Relaxed structures: HfV2O4

In HfV2O4, every O atom was replaced by S or Se. Each began in the structure of HfV2O4, and the atoms and the lattice relaxed within its symmetry.

HfV2O4 (I41/amd), spin-polarized, relaxed in PBEsol:
{"group": "I4_1/amd", "origin": 2, "cell": {"a": 6.558, "c": 6.478}, "sites": [["Hf", "4b", 0, 0.25, 0.375], ["O", "16h", 0, 0.0631, 0.6859], ["V", "8c", 0, 0, 0]]}

HfV2O4 (started in I41/amd), spin-polarized, relaxed in HSE03:
{"group": "Imma", "cell": {"a": 6.606, "b": 6.607, "c": 6.667}, "sites": [["Hf", "4e", 0, 0.25, 0.375], ["O", "8h", 0, 0.0582, 0.6882], ["O", "8i", 0.1918, 0.25, 0.0618], ["V", "4a", 0, 0, 0], ["V", "4d", 0.25, 0.25, 0.75]]}
